LiO2Cl (C2/c)

This crystal was built from NaO2Cl (C2/c) by replacing Na by Li.

Structure relaxed by PBEsol in our DFT code. Also run on that structure: the hybrid HSE06 (Quantum ESPRESSO). Relaxed separately: the machine-learned potential MACE-MPA-0.

Computing times, on virtual CPUs of a shared AMD EPYC server
Method | k-points | One run
PBEsol (our DFT code) | 6×6×5 | 20 s on 1 CPU
r2SCAN (our DFT code) | 6×6×5 | 15 s on 1 CPU
DD-r2SCANH (our DFT code) | 4×4×3 | 45 s on 1 CPU
HSE06 (Quantum ESPRESSO) | 4×4×3 | not given
RPA@r2SCAN (VASP) | n/a | not given
HSE06+BSE (VASP) | 6×6×4 | not given
MACE-MPA-0 | n/a | under 1 s on 1 CPU
One run is the wall time to compute the 8-atom cell from scratch, at fixed geometry with those k-points, plus any analysis of its bands, orbitals and charges, which differs between methods. One run of DD-r2SCANH (our DFT code) leaves out the run for its permittivity. The time of a method with +BSE in its name includes its semilocal bands and screening, but not the run whose gap it borrows. The RPA's time for a cell covers about twenty starts of its program, on the primitive cell and several k-meshes, which count as one run.

A machine-learned potential finds that this structure, once disturbed, distorts and gains at least 38 meV per atom.

data_LiO2Cl
_symmetry_space_group_name_H-M 'C2/c'
_symmetry_Int_Tables_number 15
_cell_length_a 6.008
_cell_length_b 6.148
_cell_length_c 5.94
_cell_angle_alpha 90
_cell_angle_beta 119.22
_cell_angle_gamma 90
loop_
_atom_site_label
_atom_site_fract_x
_atom_site_fract_y
_atom_site_fract_z
O1 0.1482 0.1944 0.1504
Li1 0 0.153 0.75
Cl1 0 0.3439 0.25

Property | PBEsol | HSE06 | MACE-MPA-0
Band gap (eV) | 2.26 | 4.12 | n/a
Formation energy (eV/atom) | −0.761 | n/a | −0.853
Volume per atom (Å³) | 11.97 | n/a | 12.63
Mean static permittivity | 8.3 | n/a | n/a
Bulk modulus (GPa) | 33 | n/a | 35

In PBEsol the gap is indirect; the valence edge is mainly O p and Cl p; the conduction edge is mainly Cl p and O p. The hybrid DD-r2SCANH in our DFT code disagrees on the band gap, giving 5.99 eV. The hybrid HSE06 in our DFT code has no result, as its relaxation didn't settle in 14 steps. Excitons were added by the Bethe-Salpeter equation (HSE06+BSE, in VASP), on r2SCAN bands moved rigidly to the gap of HSE06. In tests, such excitons' binding energies lay 10 to 90% above those of published calculations. The ions are held still. In a polar crystal their screening weakens the real binding, at times severalfold if it is well under 1 eV. In HSE06+BSE, the lowest direct exciton's binding energy is 2.24 eV. The binding energy counts from the smallest direct gap, and that exciton is dark or weak. The cohesive energies that follow leave out zero-point motion and spin-orbit coupling. Auxiliary-field quantum Monte Carlo (AFQMC, in our DFT code with VASP) gives a cohesive energy of 2.86 ± 0.07 eV/atom at the PBEsol geometry, while PBEsol gives 3.25, r2SCAN gives 2.86, Hartree-Fock gives 0.97 and the RPA on Hartree-Fock's orbitals gives 2.39.

At 0 K, PBEsol finds no imaginary vibration at the zone centre, though MACE-MPA-0 finds it unstable, with imaginary vibration in a supercell of 64 atoms (down to 56i cm⁻¹). The RPA's numerical error is about 5 meV per atom in a crystal with a clear gap and 15 in one without, or at times three times that, so it doesn't resolve smaller differences. In RPA@r2SCAN (VASP), at the PBEsol geometry and so with some strain energy, this crystal's formation energy from the elements is −0.739 eV/atom.